Relaxed structures: CsRbCd2SbAs

The As and Sb atoms of CsRbCd2SbAs were arranged in different patterns on the sites that they share. All patterns used one cell of 24 atoms with 8 of these sites, and the atoms and the lattice relaxed.

CsRbCd2SbAs (Imm2), relaxed in HSE06:
{"group": "Imm2", "cell": {"a": 6.777, "b": 6.798, "c": 17.68}, "sites": [["As", "2a", 0, 0, 0.9156], ["As", "2b", 0, 0.5, 0.2359], ["Cd", "8e", 0.2495, 0.2376, 0.8264], ["Cs", "2b", 0, 0.5, 0.0035], ["Cs", "2b", 0, 0.5, 0.5027], ["Rb", "2a", 0, 0, 0.1631], ["Rb", "2a", 0, 0, 0.6586], ["Sb", "2a", 0, 0, 0.4205], ["Sb", "2b", 0, 0.5, 0.7302]]}

CsRbCd2SbAs (P1), relaxed in PBEsol:
24
Lattice="9.4614 -0.0186 -0.0032 0.0108 9.4614 -0.0005 -0.0083 -4.7311 8.6181" pbc="T T T"
Cs 4.801 0.068 0.127
Cs 9.392 0.057 0.093
Cs 4.807 4.649 0.149
Cs 9.395 4.64 0.081
Rb 2.412 2.306 2.799
Rb 2.419 7.142 2.801
Rb 7.058 7.131 2.772
Rb 7.053 2.298 2.865
Sb 0.01 4.723 3.957
As 4.745 4.716 4.037
As 4.732 -0.009 4.063
As 9.457 -0.021 4.053
Cd 4.773 -2.372 5.62
Cd 9.398 -2.325 5.627
Cd 7.079 -0.065 5.63
Cd 2.375 0.006 5.626
Cd 0.015 2.295 5.642
Cd 4.716 2.354 5.627
Cd 2.451 4.713 5.627
Cd 7.034 4.777 5.632
As 7.077 -2.374 7.188
Sb 2.364 -2.369 7.305
Sb 7.086 2.357 7.31
Sb 2.373 2.362 7.375

CsRbCd2SbAs (P1), relaxed in r2SCAN:
24
Lattice="9.5905 -0.0189 -0.0044 0.0108 9.5904 -0.0019 -0.0094 -4.7969 8.7513" pbc="T T T"
Cs 9.518 0.062 0.124
Cs 9.521 4.7 0.097
Cs 4.87 0.073 0.156
Cs 4.876 4.71 0.181
Rb 2.445 2.335 2.844
Rb 2.452 7.239 2.84
Rb 7.152 7.228 2.814
Rb 7.146 2.327 2.91
Sb 0.009 4.786 4.026
As 4.795 -0.009 4.138
As 9.585 -0.021 4.131
As 4.808 4.779 4.114
Cd 4.838 -2.403 5.701
Cd 9.526 -2.356 5.703
Cd 7.172 -0.067 5.712
Cd 2.409 0.003 5.711
Cd 0.014 2.325 5.725
Cd 4.781 2.383 5.713
Cd 2.485 4.777 5.708
Cd 7.126 4.841 5.708
As 7.173 -2.408 7.257
Sb 2.397 -2.404 7.388
Sb 7.182 2.389 7.393
Sb 2.405 2.394 7.459

CsRbCd2SbAs (P4mm), relaxed in HSE06:
{"group": "P4mm", "cell": {"a": 4.792, "c": 8.786}, "sites": [["As", "1a", 0, 0, 0.4704], ["Cd", "2c", 0, 0.5, 0.6493], ["Cs", "1a", 0, 0, 0.0196], ["Rb", "1b", 0.5, 0.5, 0.3275], ["Sb", "1b", 0.5, 0.5, 0.8444]]}

CsRbCd2SbAs (P4mm), relaxed in PBEsol:
{"group": "P4mm", "cell": {"a": 4.731, "c": 8.581}, "sites": [["As", "1b", 0.5, 0.5, 0.4677], ["Cd", "2c", 0, 0.5, 0.6494], ["Cs", "1b", 0.5, 0.5, 0.019], ["Rb", "1a", 0, 0, 0.3264], ["Sb", "1a", 0, 0, 0.8486]]}

CsRbCd2SbAs (P4mm), relaxed in r2SCAN:
{"group": "P4mm", "cell": {"a": 4.795, "c": 8.719}, "sites": [["As", "1b", 0.5, 0.5, 0.4691], ["Cd", "2c", 0, 0.5, 0.6488], ["Cs", "1b", 0.5, 0.5, 0.0223], ["Rb", "1a", 0, 0, 0.3267], ["Sb", "1a", 0, 0, 0.8448]]}

CsRbCd2SbAs (Amm2), relaxed in PBEsol:
{"group": "Amm2", "cell": {"a": 9.447, "b": 9.449, "c": 17.302}, "sites": [["As", "4c", 0.2484, 0, 0.6673], ["As", "4d", 0, 0.2495, 0.9867], ["Cd", "2a", 0, 0, 0.0786], ["Cd", "2a", 0, 0, 0.5775], ["Cd", "2b", 0.5, 0, 0.0802], ["Cd", "2b", 0.5, 0, 0.5783], ["Cd", "8f", 0.2426, 0.2447, 0.5786], ["Cs", "4d", 0, 0.2348, 0.7564], ["Cs", "4e", 0.5, 0.2349, 0.7523], ["Rb", "4c", 0.2391, 0, 0.41], ["Rb", "4c", 0.2393, 0, 0.9153], ["Sb", "4c", 0.2485, 0, 0.178], ["Sb", "4e", 0.5, 0.2494, 0.98]]}

CsRbCd2SbAs (Amm2), relaxed in r2SCAN:
{"group": "Amm2", "cell": {"a": 9.579, "b": 9.581, "c": 17.555}, "sites": [["As", "4c", 0.2481, 0, 0.6653], ["As", "4d", 0, 0.2495, 0.9876], ["Cd", "2a", 0, 0, 0.0789], ["Cd", "2a", 0, 0, 0.5772], ["Cd", "2b", 0.5, 0, 0.0801], ["Cd", "2b", 0.5, 0, 0.5775], ["Cd", "8f", 0.242, 0.2444, 0.5784], ["Cs", "4d", 0, 0.2342, 0.7581], ["Cs", "4e", 0.5, 0.2341, 0.7533], ["Rb", "4c", 0.2391, 0, 0.4098], ["Rb", "4c", 0.2391, 0, 0.9154], ["Sb", "4c", 0.2484, 0, 0.1766], ["Sb", "4e", 0.5, 0.2492, 0.9808]]}
